Relaxed structures: GaAlAs2

In GaAlAs2, every Al atom was replaced by B, In or Sb. Each began in the structure of GaAlAs2, and the atoms and the lattice relaxed within its symmetry.

GaSbAs2 (P-4m2), unstable to distortion according to a learned potential, relaxed in PBEsol (VASP):
{"group": "P-4m2", "cell": {"a": 4.083, "c": 6.572}, "sites": [["As", "2g", 0, 0.5, 0.2882], ["Ga", "1c", 0.5, 0.5, 0.5], ["Sb", "1a", 0, 0, 0]]}

GaSbAs2 (P-4m2), held on the lattice of GaAlAs2, relaxed in PBEsol (VASP):
{"group": "P-4m2", "cell": {"a": 4.014, "c": 5.663}, "sites": [["As", "2g", 0, 0.5, 0.2922], ["Ga", "1c", 0.5, 0.5, 0.5], ["Sb", "1a", 0, 0, 0]]}
